Relaxed structures: Ag3CuNi2Sn2

A uniaxial stress strained Ag3CuNi2Sn2 along [001]. Positive strain is tensile. Indices refer to the conventional cell of the ordered crystal (Pm). The atoms and the rest of the lattice relaxed, so that the only stress is the imposed one.

Ag3CuNi2Sn2 (Pm), relaxed in r2SCAN (VASP):
{"group": "Pm", "cell": {"a": 5.152, "b": 4.442, "c": 5.573, "beta": 91.64}, "sites": [["Ag", "1a", 0.1463, 0, 0.2493], ["Ag", "1b", 0.8194, 0.5, 0.2487], ["Ag", "1b", 0.8793, 0.5, 0.746], ["Cu", "1b", 0.3175, 0.5, 0.0136], ["Ni", "1a", 0.1943, 0, 0.7452], ["Ni", "1a", 0.6441, 0, 0.5002], ["Sn", "1a", 0.641, 0, 0.9725], ["Sn", "1b", 0.3582, 0.5, 0.5244]]}

Ag3CuNi2Sn2 (Pm), relaxed in PBEsol (VASP):
{"group": "Pm", "cell": {"a": 5.073, "b": 4.421, "c": 5.534, "beta": 91.28}, "sites": [["Ag", "1a", 0.1491, 0, 0.2526], ["Ag", "1b", 0.8216, 0.5, 0.2463], ["Ag", "1b", 0.8749, 0.5, 0.7442], ["Cu", "1b", 0.316, 0.5, 0.0132], ["Ni", "1a", 0.1877, 0, 0.7476], ["Ni", "1a", 0.6503, 0, 0.499], ["Sn", "1a", 0.6425, 0, 0.974], ["Sn", "1b", 0.3579, 0.5, 0.5232]]}

Ag3CuNi2Sn2 (Pm), -1% uniaxial strain along [001], relaxed in r2SCAN (VASP):
{"group": "Pm", "cell": {"a": 5.188, "b": 4.447, "c": 5.517, "beta": 91.45}, "sites": [["Ag", "1a", 0.1434, 0, 0.2515], ["Ag", "1b", 0.8197, 0.5, 0.2466], ["Ag", "1b", 0.8817, 0.5, 0.7441], ["Cu", "1b", 0.3167, 0.5, 0.016], ["Ni", "1a", 0.1966, 0, 0.7481], ["Ni", "1a", 0.6409, 0, 0.496], ["Sn", "1a", 0.6406, 0, 0.9724], ["Sn", "1b", 0.3604, 0.5, 0.5252]]}

Ag3CuNi2Sn2 (Pm), -1% uniaxial strain along [001], relaxed in PBEsol (VASP):
{"group": "Pm", "cell": {"a": 5.104, "b": 4.427, "c": 5.479, "beta": 91.12}, "sites": [["Ag", "1a", 0.1467, 0, 0.2542], ["Ag", "1b", 0.8221, 0.5, 0.2446], ["Ag", "1b", 0.877, 0.5, 0.7426], ["Cu", "1b", 0.3152, 0.5, 0.015], ["Ni", "1a", 0.1892, 0, 0.7498], ["Ni", "1a", 0.6481, 0, 0.496], ["Sn", "1a", 0.6418, 0, 0.974], ["Sn", "1b", 0.3599, 0.5, 0.5237]]}

Ag3CuNi2Sn2 (Pm), +1% uniaxial strain along [001], relaxed in r2SCAN (VASP):
{"group": "Pm", "cell": {"a": 5.119, "b": 4.436, "c": 5.628, "beta": 91.68}, "sites": [["Ag", "1a", 0.1489, 0, 0.2487], ["Ag", "1b", 0.8189, 0.5, 0.2494], ["Ag", "1b", 0.8773, 0.5, 0.7465], ["Cu", "1b", 0.3178, 0.5, 0.0119], ["Ni", "1a", 0.1922, 0, 0.744], ["Ni", "1a", 0.6464, 0, 0.5033], ["Sn", "1a", 0.6419, 0, 0.972], ["Sn", "1b", 0.3567, 0.5, 0.5242]]}

Ag3CuNi2Sn2 (Pm), +1% uniaxial strain along [001], relaxed in PBEsol (VASP):
{"group": "Pm", "cell": {"a": 5.043, "b": 4.414, "c": 5.589, "beta": 91.31}, "sites": [["Ag", "1a", 0.1515, 0, 0.252], ["Ag", "1b", 0.821, 0.5, 0.2472], ["Ag", "1b", 0.8729, 0.5, 0.7449], ["Cu", "1b", 0.3162, 0.5, 0.0111], ["Ni", "1a", 0.1864, 0, 0.7466], ["Ni", "1a", 0.6522, 0, 0.5018], ["Sn", "1a", 0.6436, 0, 0.9737], ["Sn", "1b", 0.3561, 0.5, 0.5228]]}

Ag3CuNi2Sn2 (Pm), +2% uniaxial strain along [001], relaxed in r2SCAN (VASP):
{"group": "Pm", "cell": {"a": 5.09, "b": 4.429, "c": 5.684, "beta": 91.71}, "sites": [["Ag", "1a", 0.1514, 0, 0.2483], ["Ag", "1b", 0.8182, 0.5, 0.25], ["Ag", "1b", 0.8756, 0.5, 0.7467], ["Cu", "1b", 0.3182, 0.5, 0.0099], ["Ni", "1a", 0.1907, 0, 0.7435], ["Ni", "1a", 0.6478, 0, 0.5063], ["Sn", "1a", 0.6431, 0, 0.9714], ["Sn", "1b", 0.3551, 0.5, 0.5239]]}

Ag3CuNi2Sn2 (Pm), +2% uniaxial strain along [001], relaxed in PBEsol (VASP):
{"group": "Pm", "cell": {"a": 5.017, "b": 4.406, "c": 5.645, "beta": 91.35}, "sites": [["Ag", "1a", 0.1538, 0, 0.2515], ["Ag", "1b", 0.8202, 0.5, 0.2479], ["Ag", "1b", 0.8713, 0.5, 0.7453], ["Cu", "1b", 0.3162, 0.5, 0.0094], ["Ni", "1a", 0.1854, 0, 0.7457], ["Ni", "1a", 0.6538, 0, 0.5045], ["Sn", "1a", 0.6447, 0, 0.9732], ["Sn", "1b", 0.3547, 0.5, 0.5226]]}

Ag3CuNi2Sn2 (Pm), +2% uniaxial strain along [001], other dimensions held, relaxed in r2SCAN (VASP):
{"group": "Pm", "cell": {"a": 5.153, "b": 4.442, "c": 5.684, "beta": 91.65}, "sites": [["Ag", "1a", 0.1483, 0, 0.2487], ["Ag", "1b", 0.817, 0.5, 0.2491], ["Ag", "1b", 0.8788, 0.5, 0.7455], ["Cu", "1b", 0.3164, 0.5, 0.0113], ["Ni", "1a", 0.1955, 0, 0.7439], ["Ni", "1a", 0.6452, 0, 0.5059], ["Sn", "1a", 0.6416, 0, 0.9714], ["Sn", "1b", 0.3571, 0.5, 0.5243]]}

Ag3CuNi2Sn2 (Pm), +2% uniaxial strain along [001], other dimensions held, relaxed in PBEsol (VASP):
{"group": "Pm", "cell": {"a": 5.073, "b": 4.421, "c": 5.645, "beta": 91.28}, "sites": [["Ag", "1a", 0.1514, 0, 0.2526], ["Ag", "1b", 0.8196, 0.5, 0.2466], ["Ag", "1b", 0.874, 0.5, 0.7437], ["Cu", "1b", 0.3141, 0.5, 0.0106], ["Ni", "1a", 0.1887, 0, 0.7465], ["Ni", "1a", 0.6519, 0, 0.5039], ["Sn", "1a", 0.6434, 0, 0.973], ["Sn", "1b", 0.3569, 0.5, 0.5232]]}
